Relaxed structures: IrWO4

In IrWO4, every Ir atom was replaced by Ru or Hf. Each began in the structure of IrWO4, and the atoms and the lattice relaxed within its symmetry.

IrWO4 (I41md), relaxed in mBEEF (VASP):
{"group": "I4_1md", "cell": {"a": 6.524, "c": 6.229}, "sites": [["Ir", "4a", 0, 0, 0.4989], ["O", "8b", 0, 0.3044, 0.0076], ["O", "8b", 0, 0.3082, 0.4898], ["W", "4a", 0, 0, 0.0063]]}

RuWO4 (I41md), relaxed in r2SCAN (VASP):
{"group": "I4_1md", "cell": {"a": 6.773, "c": 5.751}, "sites": [["O", "8b", 0, 0.2872, 0.4818], ["O", "8b", 0, 0.3003, 0.0132], ["Ru", "4a", 0, 0, 0.4851], ["W", "4a", 0, 0, 0.0249]]}

RuWO4 (I41md), relaxed in PBEsol (Quantum ESPRESSO):
{"group": "I4_1md", "cell": {"a": 6.759, "c": 5.681}, "sites": [["O", "8b", 0, 0.2852, 0.484], ["O", "8b", 0, 0.2998, 0.0109], ["Ru", "4a", 0, 0, 0.4856], ["W", "4a", 0, 0, 0.0246]]}

RuWO4 (I41md), relaxed in mBEEF (VASP):
{"group": "I4_1md", "cell": {"a": 6.762, "c": 5.732}, "sites": [["O", "8b", 0, 0.2878, 0.4809], ["O", "8b", 0, 0.3007, 0.0143], ["Ru", "4a", 0, 0, 0.4837], ["W", "4a", 0, 0, 0.026]]}

HfWO4 (I41md), relaxed in PBEsol (Quantum ESPRESSO):
{"group": "I4_1md", "cell": {"a": 6.82, "c": 6.073}, "sites": [["Hf", "4a", 0, 0, 0.4956], ["O", "8b", 0, 0.2839, 0.0186], ["O", "8b", 0, 0.302, 0.4923], ["W", "4a", 0, 0, 0.9826]]}

HfWO4 (I41md), relaxed in mBEEF (VASP):
{"group": "I4_1md", "cell": {"a": 6.822, "c": 6.053}, "sites": [["Hf", "4a", 0, 0, 0.4929], ["O", "8b", 0, 0.282, 0.0178], ["O", "8b", 0, 0.3013, 0.4953], ["W", "4a", 0, 0, 0.9809]]}

HfWO4 (I41md), held on the lattice of IrWO4, relaxed in r2SCAN (VASP):
{"group": "I4_1md", "cell": {"a": 6.522, "c": 6.315}, "sites": [["Hf", "4a", 0, 0, 0.4949], ["O", "8b", 0, 0.2914, 0.0155], ["O", "8b", 0, 0.3067, 0.4958], ["W", "4a", 0, 0, 0.9825]]}

HfWO4 (I41md), held on the lattice of IrWO4, relaxed in PBEsol (Quantum ESPRESSO):
{"group": "I4_1md", "cell": {"a": 6.498, "c": 6.256}, "sites": [["Hf", "4a", 0, 0, 0.4975], ["O", "8b", 0, 0.2903, 0.0169], ["O", "8b", 0, 0.3073, 0.493], ["W", "4a", 0, 0, 0.9825]]}

HfWO4 (I41md), held on the lattice of IrWO4, relaxed in mBEEF (VASP):
{"group": "I4_1md", "cell": {"a": 6.521, "c": 6.232}, "sites": [["Hf", "4a", 0, 0, 0.494], ["O", "8b", 0, 0.2896, 0.0166], ["O", "8b", 0, 0.3059, 0.4958], ["W", "4a", 0, 0, 0.9813]]}
